Relaxed structures: Hg2SeTe

In Hg2SeTe, every Hg atom was replaced by Zn or Cd. Each began in the structure of Hg2SeTe, and the atoms and the lattice relaxed within its symmetry.

Cd2SeTe (R3m), held on the lattice of Hg2SeTe, relaxed in PBE (VASP):
{"group": "R3m", "cell": {"a": 4.577, "c": 22.38}, "sites": [["Cd", "3a", 0, 0, 0.0047], ["Cd", "3a", 0, 0, 0.4952], ["Se", "3a", 0, 0, 0.3744], ["Te", "3a", 0, 0, 0.8758]]}

Cd2SeTe (R3m), held on the lattice of Hg2SeTe, relaxed in r2SCAN (VASP):
{"group": "R3m", "cell": {"a": 4.521, "c": 22.108}, "sites": [["Cd", "3a", 0, 0, 0.005], ["Cd", "3a", 0, 0, 0.4949], ["Se", "3a", 0, 0, 0.3742], ["Te", "3a", 0, 0, 0.8759]]}
